Relaxed structures from a DFT study of Mg on Y's site in Y3Al5O12 (Ia-3d)

They can include metastable forms and reference structures, such as a clean host or a free molecule. Learned potentials proposed many of the starting structures, and made any amorphous part.

A periodic cell (Al20MgO48Y11, charge -1), relaxed in r2SCAN:
80
Lattice="6.0052 6.0052 -6.0052 6.0052 6.0052 6.0052 6.0052 -6.0052 -6.0052" pbc="T T T"
O 11.725 0.609 -10.208
Al 10.585 -0.001 -9.012
O 13.225 2.462 -8.621
O 9.407 1.203 -8.419
Al 12.009 3.015 -7.501
O 8.411 3.351 -7.231
O 7.794 -0.372 -6.62
O 6.616 -4.214 -6.388
O 11.401 1.795 -6.376
O 12.61 4.225 -6.358
Al 9.012 -1.507 -6.017
Y 9.019 1.496 -6.012
Al 9.012 4.493 -6.02
Y 15.024 4.509 -6.004
Al 6.034 5.997 -5.979
O 6.606 1.779 -5.658
O 7.798 5.615 -5.469
O 10.235 -0.376 -5.426
O 13.799 6.375 -5.395
O 8.401 -2.623 -4.796
O 14.415 2.65 -4.787
O 9.621 3.368 -4.8
Y 6.022 -3.04 -4.486
Al 6.005 2.991 -4.516
Y 12.002 3.005 -4.503
O 6.382 -0.596 -4.222
O 12.369 0.612 -4.214
O 11.614 5.413 -4.209
O 8.652 1.207 -3.62
O 15.412 4.8 -3.599
O 9.296 7.203 -3.613
O 4.785 2.392 -3.382
O 7.218 3.546 -3.393
O 13.228 8.395 -3.375
Al 3.012 -3.008 -3.011
Y 4.506 -0.001 -3.004
Al 7.514 0 -3.005
Y 10.51 -0.001 -3.006
Al 3.011 3.005 -3.001
Al 8.981 3.029 -3.012
Mg 7.509 6.008 -2.991
Al 10.436 6.005 -3.006
Y 13.514 6.005 -3.006
Al 8.983 8.981 -2.998
O 4.785 -2.393 -2.63
O 10.787 2.419 -2.631
O 13.227 3.615 -2.636
O 8.654 -1.206 -2.392
O 2.629 1.215 -2.411
O 9.298 4.805 -2.395
O 6.382 0.596 -1.789
O 5.716 5.394 -1.807
O 11.614 6.595 -1.801
Y 6.022 3.036 -1.523
Al 12.01 3.01 -1.5
Y 12.002 9.003 -1.509
O 8.4 2.62 -1.214
O 3.61 3.365 -1.22
O 9.621 8.642 -1.21
O 4.226 -0.376 -0.613
O 10.236 0.375 -0.584
O 7.797 6.393 -0.555
O 11.406 4.218 -0.367
Al 5.999 0.004 0.002
Y 2.988 1.48 0.033
Al 9.012 1.504 0.005
Y 8.994 4.521 -0.039
Al 6.032 6.012 -0.031
Al 12.004 5.999 -0.007
Al 9.01 7.514 0.006
O 5.401 1.786 0.362
O 6.617 4.213 0.378
O 11.4 10.214 0.363
O 10.228 6.379 0.607
O 9.615 2.637 1.213
Al 6.005 2.994 1.494
O 8.634 4.788 2.403
O 4.782 3.584 2.624
Al 7.502 6.004 2.999
O 6.362 5.391 4.205

A periodic cell (Al20MgO48Y11, charge +1), relaxed in r2SCAN:
80
Lattice="6.0052 6.0052 -6.0052 6.0052 6.0052 6.0052 6.0052 -6.0052 -6.0052" pbc="T T T"
O 11.693 0.611 -10.243
Al 10.587 -0.014 -9.018
Al 14.981 2.988 -9.012
O 13.212 2.409 -8.616
O 9.418 1.202 -8.426
Al 11.994 2.998 -7.501
O 8.435 3.329 -7.208
O 7.794 -0.365 -6.621
O 11.42 1.763 -6.382
O 12.565 4.218 -6.359
O 6.686 -4.304 -6.348
Al 9 -1.49 -5.995
Y 9.028 1.452 -6.036
Al 9.1 4.363 -5.966
Y 14.95 4.52 -6.048
Al 11.981 6.004 -5.978
O 6.581 1.801 -5.679
O 10.237 -0.378 -5.405
O 13.76 6.395 -5.415
O 7.698 5.052 -5.007
O 8.386 -2.619 -4.792
O 14.46 2.653 -4.792
O 9.758 3.271 -4.777
Al 5.913 3.046 -4.649
Y 6.007 -3.044 -4.484
Y 12.077 2.963 -4.487
O 6.38 -0.578 -4.221
O 12.391 0.595 -4.2
O 11.614 5.413 -4.214
O 7.313 4.011 -3.961
O 8.605 1.283 -3.582
O 15.41 4.797 -3.597
O 9.261 7.184 -3.634
O 4.906 2.478 -3.354
O 13.224 8.395 -3.37
Y 4.501 -0.025 -3.033
Al 7.489 0.029 -2.992
Y 10.509 -0.01 -3.014
Al 3.033 3.033 -3.006
Al 9.178 3.014 -2.994
Al 10.432 5.998 -3.018
Y 13.511 6.001 -3.008
Mg 7.506 6.285 -2.727
O 4.784 -2.388 -2.635
O 10.861 2.363 -2.587
O 13.265 3.596 -2.615
O 8.628 -1.195 -2.41
O 2.685 1.24 -2.416
O 9.327 4.772 -2.393
O 6.323 0.588 -1.766
O 5.755 5.378 -1.827
O 11.601 6.591 -1.803
Y 5.992 3.032 -1.45
Al 12.082 2.97 -1.468
Y 11.99 8.979 -1.545
O 8.328 2.663 -1.304
O 3.628 3.368 -1.186
O 9.598 8.632 -1.244
O 10.159 0.418 -0.641
O 7.807 6.402 -0.597
O 4.105 -0.351 -0.529
O 11.445 4.178 -0.352
Al 11.843 0.01 0.009
Al 8.938 1.538 -0.036
Y 3.014 1.551 0.026
Y 9.009 4.532 -0.044
Al 6.039 6.004 -0.016
Al 12.009 5.994 -0.012
Al 9.025 7.515 -0.008
O 11.258 10.24 0.266
O 5.38 1.818 0.363
O 6.629 4.22 0.381
O 10.231 6.377 0.613
O 9.573 2.654 1.173
Al 6.014 3.015 1.508
O 8.633 4.788 2.421
O 4.779 3.604 2.622
Al 9.009 2.993 2.988
Al 7.526 6.019 3.029
O 6.409 5.428 4.282

A periodic cell (Al20MgO48Y11, charge +3, atomic moments summing to 1.7 μB), relaxed in r2SCAN:
80
Lattice="6.0052 6.0052 -6.0052 6.0052 6.0052 6.0052 6.0052 -6.0052 -6.0052" pbc="T T T"
O 11.776 0.522 -10.19
Al 8.988 -2.986 -8.96
Al 10.56 -0.068 -9.03
Al 9.05 2.963 -9.034
O 13.186 2.45 -8.605
O 9.435 1.179 -8.436
Al 11.97 3.024 -7.481
O 8.461 3.335 -7.257
O 7.801 -0.402 -6.642
O 11.43 1.759 -6.377
O 6.59 -4.215 -6.334
O 12.578 4.225 -6.347
Y 14.936 4.514 -6.053
Al 9.013 -1.515 -6.006
Y 9.034 1.458 -6.045
Al 9.077 4.413 -6.014
Al 12.002 6.014 -5.987
Al 17.922 6.014 -5.981
O 6.683 1.756 -5.708
O 7.673 5.461 -5.614
O 10.238 -0.393 -5.41
O 13.78 6.393 -5.402
Al 5.287 2.413 -4.896
O 8.389 -2.63 -4.792
O 14.418 2.645 -4.782
O 9.636 3.315 -4.763
Y 6.024 -2.96 -4.487
Y 12.046 2.973 -4.499
O 6.33 -0.588 -4.239
O 12.39 0.575 -4.218
O 11.604 5.42 -4.219
O 8.605 1.23 -3.6
O 15.381 4.768 -3.607
O 9.181 7.156 -3.621
O 13.264 8.4 -3.405
O 4.828 2.398 -3.253
Al 10.476 6.126 -3.079
Al 8.973 -2.994 -3.028
Y 10.507 -0.057 -3.03
Al 7.477 -0.004 -3.016
Al 9.177 2.843 -2.99
O 8.118 4.563 -3.037
Y 13.529 5.995 -3.024
Y 4.505 -0.033 -2.888
Mg 7.36 6.457 -2.727
O 4.78 -2.381 -2.633
O 10.856 2.328 -2.609
O 13.22 3.61 -2.618
O 8.63 -1.204 -2.435
O 2.631 1.219 -2.379
O 9.429 4.727 -2.394
O 6.382 0.599 -1.767
O 5.698 5.347 -1.805
O 11.597 6.619 -1.819
Y 12.137 9.045 -1.551
Y 6.013 2.994 -1.476
Al 12.023 3.011 -1.473
O 8.417 2.649 -1.261
O 9.527 8.631 -1.275
O 3.614 3.352 -1.193
O 4.194 -0.37 -0.57
O 10.206 0.35 -0.591
O 7.815 6.337 -0.634
O 11.326 4.266 -0.398
Al 12.064 5.987 -0.062
Al 8.906 7.547 -0.053
Y 2.961 1.497 0.007
Al 8.996 1.501 -0.009
Al 6.018 5.982 0.002
Y 8.958 4.489 0.064
O 11.211 10.024 0.332
O 5.371 1.798 0.363
O 6.634 4.2 0.373
O 10.344 6.761 0.656
O 9.639 2.621 1.196
Al 6.013 2.989 1.494
O 8.668 4.81 2.359
O 4.799 3.573 2.64
Al 7.527 6.016 2.996
O 6.413 5.391 4.256

A periodic cell (Al20MgO48Y11, atomic moments summing to 0.9 μB), relaxed in r2SCAN:
80
Lattice="6.0052 6.0052 -6.0052 6.0052 6.0052 6.0052 6.0052 -6.0052 -6.0052" pbc="T T T"
Al 12.011 0.002 -11.984
O 11.755 0.615 -10.201
Al 10.595 -0.01 -9.02
Al 9.025 2.989 -9.018
Al 14.996 2.996 -9.003
O 13.228 2.426 -8.605
O 9.421 1.194 -8.425
Al 12.005 3.016 -7.495
O 8.423 3.335 -7.236
O 7.795 -0.371 -6.62
O 6.62 -4.218 -6.386
O 11.408 1.788 -6.372
O 12.612 4.224 -6.359
Al 9.011 -1.505 -6.011
Y 9.023 1.483 -6.022
Al 9.039 4.47 -6.034
Y 15.021 4.511 -6.002
O 6.603 1.775 -5.668
O 7.775 5.587 -5.546
O 10.24 -0.378 -5.421
O 13.8 6.373 -5.394
O 8.402 -2.627 -4.789
O 14.424 2.649 -4.785
O 9.629 3.363 -4.797
Y 6.025 -3.026 -4.5
Al 5.988 2.98 -4.535
Y 12.017 3.008 -4.498
O 6.38 -0.6 -4.222
O 12.38 0.609 -4.209
O 11.611 5.408 -4.214
O 8.648 1.207 -3.616
O 15.423 4.796 -3.602
O 9.271 7.183 -3.607
O 4.798 2.394 -3.375
O 7.252 3.475 -3.417
O 13.233 8.391 -3.375
Y 4.507 -0.002 -3.007
Al 7.505 -0.003 -3.001
Y 10.517 0.003 -3.002
Al 3.015 3.009 -2.997
Al 9.019 3.022 -3.002
Al 10.436 5.994 -3.012
Y 13.516 6 -3.007
Mg 7.497 6.309 -2.713
O 4.797 -2.395 -2.635
O 10.797 2.412 -2.631
O 13.233 3.614 -2.636
O 8.651 -1.205 -2.395
O 2.64 1.218 -2.4
O 9.292 4.798 -2.388
O 6.378 0.604 -1.787
O 5.748 5.402 -1.818
O 11.608 6.592 -1.806
Y 6.023 3.031 -1.507
Al 12.019 3.009 -1.499
Y 12.008 8.993 -1.52
O 8.404 2.623 -1.213
O 3.617 3.369 -1.213
O 9.621 8.643 -1.214
O 4.225 -0.373 -0.612
O 10.236 0.372 -0.586
O 7.799 6.408 -0.584
O 11.402 4.216 -0.37
Al 6.004 0.007 0.004
Y 2.994 1.494 0.022
Al 9.011 1.501 0.006
Y 8.997 4.515 -0.02
Al 6.03 6.008 -0.007
Al 12.003 5.996 -0.013
Al 9.022 7.518 0.01
O 5.4 1.79 0.364
O 6.623 4.218 0.379
O 11.401 10.217 0.362
O 10.227 6.375 0.609
O 9.624 2.634 1.212
Al 6.012 2.995 1.498
O 8.644 4.785 2.402
O 4.78 3.579 2.625
Al 7.52 6.006 2.999
O 6.375 5.388 4.207

A periodic cell (Al20MgO48Y11, charge +2, atomic moments summing to 0.9 μB), relaxed in r2SCAN:
80
Lattice="6.0052 6.0052 -6.0052 6.0052 6.0052 6.0052 6.0052 -6.0052 -6.0052" pbc="T T T"
O 11.745 0.567 -10.193
Al 8.987 -2.984 -8.956
Al 10.568 -0.064 -9.022
Al 9.036 2.962 -9.028
O 13.185 2.449 -8.611
O 9.423 1.18 -8.435
Al 11.97 3.023 -7.49
O 8.447 3.336 -7.251
O 7.798 -0.409 -6.638
O 11.428 1.766 -6.378
O 12.584 4.221 -6.355
O 6.599 -4.224 -6.348
Y 9.031 1.454 -6.056
Y 14.963 4.522 -6.05
Al 9.013 -1.517 -5.997
Al 9.055 4.418 -6.002
Al 12.002 6.011 -5.993
Al 17.941 5.978 -5.957
O 6.681 1.754 -5.708
O 7.706 5.494 -5.57
O 10.232 -0.388 -5.397
O 13.782 6.39 -5.408
Al 5.299 2.439 -4.894
O 8.38 -2.628 -4.784
O 14.432 2.653 -4.786
O 9.646 3.3 -4.774
Y 6.005 -3.009 -4.489
Y 12.05 2.977 -4.5
O 6.33 -0.59 -4.234
O 12.39 0.581 -4.229
O 11.608 5.422 -4.225
O 8.604 1.233 -3.603
O 15.384 4.769 -3.6
O 9.194 7.163 -3.609
O 13.255 8.399 -3.399
O 4.826 2.398 -3.254
Al 10.481 6.121 -3.077
Al 8.968 -3.001 -3.011
Y 10.511 -0.061 -3.025
Al 7.477 -0.003 -3.017
Al 9.174 2.854 -2.998
O 8.124 4.551 -3.047
Y 13.527 5.992 -3.023
Y 4.493 -0.043 -2.9
Mg 7.336 6.431 -2.742
O 4.771 -2.387 -2.635
O 10.854 2.322 -2.616
O 13.217 3.607 -2.62
O 8.628 -1.202 -2.43
O 2.631 1.215 -2.383
O 9.453 4.722 -2.391
O 6.375 0.599 -1.772
O 5.7 5.362 -1.799
O 11.606 6.609 -1.819
Y 12.096 9.041 -1.558
Y 6.002 3.023 -1.48
Al 12.022 3.002 -1.476
O 8.416 2.646 -1.262
O 9.557 8.645 -1.265
O 3.609 3.35 -1.188
O 4.193 -0.376 -0.573
O 10.214 0.349 -0.596
O 7.822 6.343 -0.624
O 11.328 4.255 -0.397
Al 12.058 5.982 -0.058
Al 8.919 7.554 -0.064
Y 2.954 1.503 0.025
Al 9.001 1.496 -0.014
Al 6.009 5.98 -0.016
Y 8.959 4.494 0.052
O 11.259 10.054 0.348
O 5.38 1.799 0.357
O 6.634 4.2 0.377
O 10.348 6.761 0.661
O 9.621 2.627 1.191
Al 6.012 2.988 1.496
O 8.663 4.806 2.353
O 4.792 3.574 2.628
Al 7.523 6.013 2.99
O 6.404 5.383 4.236

A periodic cell (Al20MgO48Y11, atomic moments summing to 0.9 μB), relaxed in r2SCAN:
80
Lattice="6.0052 6.0052 -6.0052 6.0052 6.0052 6.0052 6.0052 -6.0052 -6.0052" pbc="T T T"
O 11.725 0.616 -10.201
Al 10.575 -0.002 -9.011
Al 9.017 2.995 -9.014
O 13.235 2.45 -8.617
O 9.407 1.202 -8.416
Al 12.007 3.007 -7.495
O 8.415 3.353 -7.23
O 7.792 -0.371 -6.619
O 6.614 -4.218 -6.388
O 11.4 1.787 -6.375
O 12.609 4.222 -6.36
Al 9.009 -1.505 -6.014
Y 9.017 1.492 -6.016
Al 9.018 4.487 -6.015
Y 15.019 4.51 -6.002
Al 6.021 6 -5.984
O 6.605 1.782 -5.657
O 7.786 5.611 -5.465
O 10.238 -0.378 -5.426
O 13.796 6.375 -5.397
O 8.401 -2.627 -4.794
O 14.42 2.648 -4.787
O 9.622 3.365 -4.795
Y 6.024 -3.023 -4.494
Al 6.002 2.997 -4.523
Y 12.007 3.006 -4.503
O 6.379 -0.602 -4.224
O 12.372 0.613 -4.212
O 11.614 5.409 -4.211
O 8.643 1.209 -3.616
O 15.412 4.8 -3.603
O 9.299 7.197 -3.619
O 4.794 2.393 -3.383
O 7.232 3.556 -3.4
O 13.228 8.396 -3.374
Y 4.508 -0.001 -3.006
Al 7.505 -0.001 -3.005
Y 10.512 0 -3.006
Al 3.012 3.008 -3.003
Al 8.994 3.024 -3.01
Mg 7.506 6.019 -2.98
Al 10.448 6.004 -3.007
Y 13.515 6.004 -3.007
Al 8.99 8.986 -3
O 4.792 -2.395 -2.628
O 10.784 2.419 -2.632
O 13.228 3.613 -2.637
O 8.645 -1.207 -2.395
O 2.633 1.217 -2.406
O 9.3 4.81 -2.393
O 6.378 0.6 -1.787
O 5.716 5.385 -1.813
O 11.614 6.599 -1.801
Y 6.022 3.022 -1.513
Al 12.012 3.008 -1.503
Y 12.005 9.001 -1.51
O 8.401 2.626 -1.218
O 3.612 3.372 -1.222
O 9.621 8.643 -1.217
O 4.22 -0.376 -0.61
O 10.236 0.376 -0.584
O 7.789 6.396 -0.558
O 11.4 4.217 -0.373
Al 5.999 0.002 0.003
Y 2.988 1.49 0.016
Al 9.008 1.504 0.003
Y 8.993 4.515 -0.02
Al 6.025 6.009 -0.026
Al 12.004 6.001 -0.009
Al 9.015 7.518 0.001
O 5.395 1.786 0.367
O 6.615 4.216 0.377
O 11.399 10.221 0.362
O 10.226 6.379 0.604
O 9.618 2.632 1.216
Al 6.007 2.995 1.497
O 8.638 4.787 2.4
O 4.777 3.583 2.625
Al 7.51 6.005 2.999
O 6.367 5.391 4.206

A periodic cell (Al20MgO48Y11, charge -1), relaxed in r2SCAN:
80
Lattice="6.0052 6.0052 -6.0052 6.0052 6.0052 6.0052 6.0052 -6.0052 -6.0052" pbc="T T T"
O 11.754 0.584 -10.209
Al 10.619 -0.011 -8.998
Al 9.043 2.988 -9.013
O 13.25 2.502 -8.621
O 9.439 1.194 -8.413
Al 12.031 3.011 -7.493
O 8.433 3.341 -7.228
O 7.824 -0.381 -6.618
O 6.653 -4.229 -6.384
O 11.427 1.784 -6.375
O 12.632 4.216 -6.345
Al 9.042 -1.516 -6.014
Al 6.032 -0.018 -6.005
Y 9.05 1.485 -6.013
Al 9.04 4.48 -6.02
Y 15.052 4.499 -6.003
Al 6.058 5.994 -5.986
Al 12.032 5.996 -5.995
O 6.639 1.767 -5.653
O 10.263 -0.384 -5.425
O 7.823 5.589 -5.43
O 13.828 6.362 -5.39
O 8.435 -2.631 -4.794
O 14.451 2.649 -4.779
O 9.647 3.354 -4.799
Y 6.054 -3.049 -4.474
Al 6.03 2.976 -4.515
Y 12.034 2.989 -4.497
O 6.415 -0.612 -4.215
O 12.386 0.607 -4.202
O 11.641 5.405 -4.2
O 8.676 1.2 -3.61
O 15.445 4.791 -3.587
O 9.312 7.184 -3.618
O 4.82 2.38 -3.374
O 7.248 3.562 -3.403
O 13.255 8.38 -3.369
Mg 7.54 5.828 -3.172
Y 4.534 -0.015 -3.003
Al 7.543 -0.015 -2.995
Y 10.539 -0.009 -3.001
Al 3.043 2.996 -2.994
Al 9.016 3.011 -3.011
Al 10.461 5.998 -2.997
Y 13.544 5.991 -3.002
Al 9.004 8.965 -2.989
O 4.803 -2.4 -2.622
O 10.819 2.406 -2.623
O 13.258 3.604 -2.631
O 8.692 -1.209 -2.379
O 2.659 1.205 -2.411
O 9.326 4.786 -2.404
O 6.408 0.581 -1.782
O 5.754 5.374 -1.801
O 11.641 6.587 -1.794
Y 6.049 3.022 -1.514
Al 12.043 2.998 -1.494
Y 12.026 8.988 -1.506
O 8.42 2.61 -1.21
O 3.641 3.352 -1.213
O 9.647 8.624 -1.208
O 4.247 -0.384 -0.608
O 10.265 0.369 -0.581
O 7.829 6.374 -0.49
O 11.438 4.207 -0.362
Y 3.022 1.476 0.043
Al 9.038 1.495 0.01
Y 9.019 4.518 -0.034
Al 6.065 5.997 -0.033
Al 9.044 7.502 0.021
O 5.429 1.772 0.369
O 6.637 4.196 0.384
O 11.421 10.196 0.363
O 10.271 6.372 0.618
O 9.64 2.627 1.218
Al 6.032 2.979 1.503
O 8.659 4.777 2.405
O 4.808 3.57 2.632
Al 7.53 5.997 2.998
O 6.397 5.384 4.215

A periodic cell (Al40MgO96Y23, charge -1), relaxed in r2SCAN:
160
Lattice="0 0 -12.0104 0 12.0104 0 12.0104 0 0" pbc="T T T"
Y 2.975 1.475 -11.96
Al 9.009 1.495 -12.002
Y 9.017 4.498 -11.999
Al 0.002 5.995 -12.007
Al 6.006 6.001 -12.009
Y 2.998 7.502 -12.007
Y 9.022 10.509 -12.003
Al 0.029 11.999 -11.979
Al 5.995 12.005 -12.003
O 0.599 7.784 -11.657
O 5.401 1.78 -11.633
O 6.609 4.211 -11.637
O 11.393 10.21 -11.648
O 1.79 11.617 -11.463
O 7.788 0.363 -11.401
O 4.221 5.63 -11.411
O 10.219 6.373 -11.406
O 9.612 2.625 -10.788
O 2.391 3.379 -10.792
O 8.403 8.64 -10.797
O 3.62 9.37 -10.809
Y 0.027 2.952 -10.484
Al 6.004 2.995 -10.503
Y 5.992 9.015 -10.509
Al 12.008 8.999 -10.517
O 11.729 0.605 -10.202
O 0.37 5.407 -10.221
O 6.374 6.61 -10.223
O 5.609 11.408 -10.211
O 3.285 1.196 -9.612
O 8.636 4.788 -9.613
O 2.646 7.212 -9.621
O 9.404 10.807 -9.61
O 7.225 2.393 -9.371
O 4.784 3.59 -9.377
O 10.787 8.396 -9.383
O 1.213 9.559 -9.401
Mg 1.502 0.008 -8.994
Al 4.428 0 -9.008
Y 7.506 -0.001 -9.009
Al 10.585 0 -9.008
Al 2.975 2.972 -8.996
Al 9.018 2.995 -9.003
Al 1.507 6.005 -9.008
Y 4.5 6.006 -9.007
Al 7.506 6.005 -9.008
Y 10.515 6.005 -9.008
Al 2.974 9.039 -9.02
Al 9.018 9.015 -9.013
O 1.213 2.45 -8.614
O 10.787 3.614 -8.633
O 4.784 8.421 -8.639
O 7.225 9.617 -8.645
O 9.404 1.204 -8.406
O 2.646 4.798 -8.394
O 8.636 7.221 -8.402
O 3.285 10.815 -8.403
O 5.609 0.602 -7.804
O 6.373 5.4 -7.793
O 0.37 6.603 -7.795
O 11.727 11.406 -7.811
Y 5.992 2.995 -7.507
Al 12.008 3.012 -7.499
Al 6.004 9.016 -7.512
Y 0.027 9.057 -7.533
O 3.621 2.641 -7.208
O 8.403 3.369 -7.219
O 2.392 8.631 -7.223
O 9.612 9.385 -7.227
O 1.79 0.394 -6.562
O 10.22 5.637 -6.609
O 4.221 6.38 -6.604
O 7.788 11.647 -6.615
O 11.393 1.8 -6.368
O 0.599 4.227 -6.359
O 6.608 7.799 -6.378
O 5.401 10.23 -6.383
Y 2.976 10.534 -6.055
Al 0.027 0.011 -6.036
Al 5.995 0.005 -6.013
Al 3.005 1.509 -5.997
Y 9.021 1.501 -6.013
Y 2.998 4.508 -6.008
Al 9.005 4.505 -6.006
Al 0.002 6.015 -6.009
Al 6.006 6.008 -6.006
Al 3.003 7.517 -6.005
Y 9.017 7.511 -6.016
Al 9.009 10.515 -6.013
O 6.61 1.788 -5.638
O 5.406 4.221 -5.631
O 11.402 7.799 -5.65
O 0.612 10.226 -5.629
O 4.225 0.375 -5.394
O 7.793 5.641 -5.402
O 1.791 6.381 -5.396
O 10.229 11.642 -5.418
O 2.403 2.648 -4.782
O 9.607 3.376 -4.787
O 3.611 8.652 -4.796
O 8.404 9.381 -4.796
Y 0.005 2.999 -4.5
Al 6.008 3.001 -4.503
Al 0 9.007 -4.515
Y 5.996 9.018 -4.509
O 0.357 0.614 -4.21
O 11.639 5.408 -4.218
O 5.638 6.611 -4.216
O 6.377 11.405 -4.219
O 8.639 1.215 -3.607
O 3.374 4.789 -3.6
O 9.374 7.219 -3.61
O 2.632 10.797 -3.6
O 4.793 2.398 -3.37
O 7.22 3.605 -3.367
O 1.212 8.398 -3.379
O 10.792 9.606 -3.378
Al 1.495 0 -3.002
Y 4.498 0 -3.002
Al 7.507 0 -3.003
Y 10.513 0 -3.002
Al 3.001 2.998 -2.993
Al 9.007 3.001 -2.999
Y 1.501 6.004 -3.003
Al 4.505 6.004 -3.002
Y 7.506 6.004 -3.003
Al 10.507 6.005 -3.003
Al 3.001 9.011 -3.013
Al 9.007 9.008 -3.006
O 10.792 2.404 -2.628
O 1.212 3.611 -2.627
O 7.221 8.404 -2.639
O 4.794 9.611 -2.635
O 2.632 1.213 -2.404
O 9.374 4.791 -2.396
O 3.374 7.22 -2.406
O 8.639 10.795 -2.398
O 6.378 0.606 -1.786
O 5.638 5.397 -1.788
O 11.639 6.602 -1.787
O 0.355 11.396 -1.797
Al 0 3.003 -1.491
Y 5.996 2.992 -1.496
Y 0.005 9.011 -1.505
Al 6.008 9.008 -1.503
O 8.405 2.63 -1.209
O 3.611 3.358 -1.209
O 9.607 8.634 -1.219
O 2.404 9.361 -1.224
O 10.229 0.369 -0.586
O 1.791 5.629 -0.609
O 7.793 6.369 -0.604
O 4.227 11.636 -0.612
O 0.611 1.785 -0.377
O 11.402 4.211 -0.356
O 5.406 7.788 -0.374
O 6.61 10.221 -0.367
Al 3.003 4.493 0
Al 9.005 7.505 0
Al 3.006 10.501 -0.01

A periodic cell (Al40MgO96Y23, charge +1), relaxed in r2SCAN:
160
Lattice="0 0 -12.0104 0 12.0104 0 12.0104 0 0" pbc="T T T"
Al 8.956 1.505 -11.997
Y 3.02 1.552 -11.991
Al 2.998 4.501 -11.997
Y 9.018 4.49 -12.009
Al 3.093 10.365 -11.985
Al 5.972 12 -11.982
Al 11.844 12.007 -11.996
O 0.584 7.794 -11.681
O 11.263 10.223 -11.74
O 5.378 1.779 -11.633
O 6.608 4.205 -11.638
O 7.757 0.356 -11.401
O 4.218 5.625 -11.391
O 10.234 6.366 -11.406
O 1.694 11.045 -11.017
O 9.605 2.616 -10.792
O 2.377 3.378 -10.79
O 8.452 8.636 -10.809
O 3.75 9.278 -10.794
Al 11.921 9.034 -10.653
Y 0.009 2.952 -10.478
Al 6.006 2.992 -10.504
Y 6.065 8.962 -10.518
O 11.702 0.599 -10.236
O 0.383 5.417 -10.224
O 6.39 6.605 -10.232
O 5.603 11.399 -10.214
O 1.306 10.011 -9.975
O 3.247 1.178 -9.628
O 8.646 4.782 -9.614
O 2.605 7.291 -9.602
O 9.411 10.804 -9.619
O 7.226 2.386 -9.375
O 4.777 3.58 -9.381
O 10.911 8.472 -9.363
Y 7.507 0 -9.007
Al 2.979 2.991 -8.999
Al 9.015 2.988 -9.003
Al 1.502 6.033 -9.006
Y 4.514 5.988 -9.006
Al 7.528 6.01 -9.014
Y 10.527 5.973 -9.005
Al 3.172 9.021 -9.009
Al 9.043 9.036 -9.017
Al 4.425 12.007 -9.023
Al 10.589 11.994 -9.01
Mg 1.501 0.29 -8.717
O 7.258 9.617 -8.652
O 1.206 2.408 -8.599
O 10.797 3.612 -8.635
O 4.854 8.384 -8.618
O 9.419 1.196 -8.407
O 2.637 4.811 -8.417
O 8.684 7.235 -8.438
O 3.314 10.781 -8.407
O 5.596 0.6 -7.811
O 6.382 5.41 -7.805
O 0.363 6.624 -7.789
O 11.766 11.389 -7.828
Y 5.998 2.993 -7.51
Al 12.002 3.014 -7.485
Al 6.06 9.02 -7.502
Y 11.994 9.026 -7.454
O 2.348 8.662 -7.312
O 3.605 2.644 -7.221
O 8.41 3.361 -7.22
O 9.637 9.384 -7.227
O 1.798 0.408 -6.598
O 10.223 5.635 -6.606
O 4.214 6.396 -6.631
O 7.789 11.642 -6.621
O 11.409 1.786 -6.362
O 0.607 4.225 -6.361
O 6.639 7.793 -6.377
O 5.41 10.225 -6.391
Al 2.98 7.527 -6.058
Y 2.995 10.539 -6.055
Al 0.025 0.008 -6.016
Al 6 0.004 -6.018
Al 3.012 1.522 -5.993
Y 9.016 1.497 -6.014
Y 3.003 4.519 -6.01
Al 9.011 4.494 -6.001
Al 0 6.005 -6.01
Al 6.007 6.007 -6.013
Y 9.004 7.5 -6.009
Al 9.009 10.513 -6.015
O 6.605 1.787 -5.645
O 5.395 4.223 -5.644
O 11.405 7.818 -5.649
O 0.627 10.227 -5.629
O 4.217 0.372 -5.395
O 7.793 5.628 -5.406
O 1.783 6.395 -5.421
O 10.238 11.636 -5.426
O 2.397 2.645 -4.782
O 9.619 3.363 -4.784
O 3.581 8.66 -4.841
O 8.407 9.379 -4.802
Y 0.001 2.997 -4.488
Al 6.003 3.005 -4.512
Al 0.007 9.021 -4.505
Y 5.997 9.009 -4.517
O 0.367 0.59 -4.196
O 11.649 5.405 -4.225
O 5.633 6.611 -4.229
O 6.368 11.403 -4.224
O 8.633 1.203 -3.597
O 3.365 4.782 -3.602
O 9.382 7.211 -3.625
O 2.621 10.793 -3.59
O 4.791 2.401 -3.372
O 7.221 3.601 -3.379
O 1.212 8.397 -3.379
O 10.796 9.626 -3.381
Al 1.502 0.001 -2.974
Y 4.487 0.002 -3.035
Y 10.5 0.001 -3.018
Al 3.004 2.997 -3.002
Al 9.008 2.994 -3
Y 1.502 5.996 -3.01
Al 4.506 5.997 -3.015
Y 7.507 5.994 -3.012
Al 10.508 5.992 -3.01
Al 3.002 9.002 -3.028
Al 8.999 8.998 -3.019
Al 7.486 12.004 -2.997
O 7.215 8.396 -2.651
O 10.8 2.376 -2.611
O 1.22 3.586 -2.612
O 4.781 9.611 -2.641
O 2.641 1.217 -2.383
O 9.382 4.778 -2.396
O 3.373 7.215 -2.423
O 8.624 10.785 -2.402
O 6.331 0.569 -1.773
O 5.632 5.382 -1.796
O 11.642 6.584 -1.792
O 0.399 11.415 -1.717
Al 0.024 2.949 -1.479
Y 6.011 2.998 -1.507
Al 5.995 8.984 -1.52
Y 11.998 8.982 -1.549
O 8.376 2.63 -1.214
O 3.609 3.357 -1.189
O 9.6 8.613 -1.247
O 2.421 9.336 -1.214
O 10.161 0.39 -0.622
O 1.792 5.628 -0.609
O 7.799 6.356 -0.61
O 4.105 11.654 -0.536
O 5.414 7.76 -0.393
O 6.563 10.209 -0.371
O 0.656 1.695 -0.345
O 11.434 4.166 -0.346
Al 0.003 5.979 -0.004
Al 6.015 5.987 -0.009
Y 3.016 7.458 -0.025
Al 9.019 7.487 -0.023
Y 8.95 10.499 -0.045
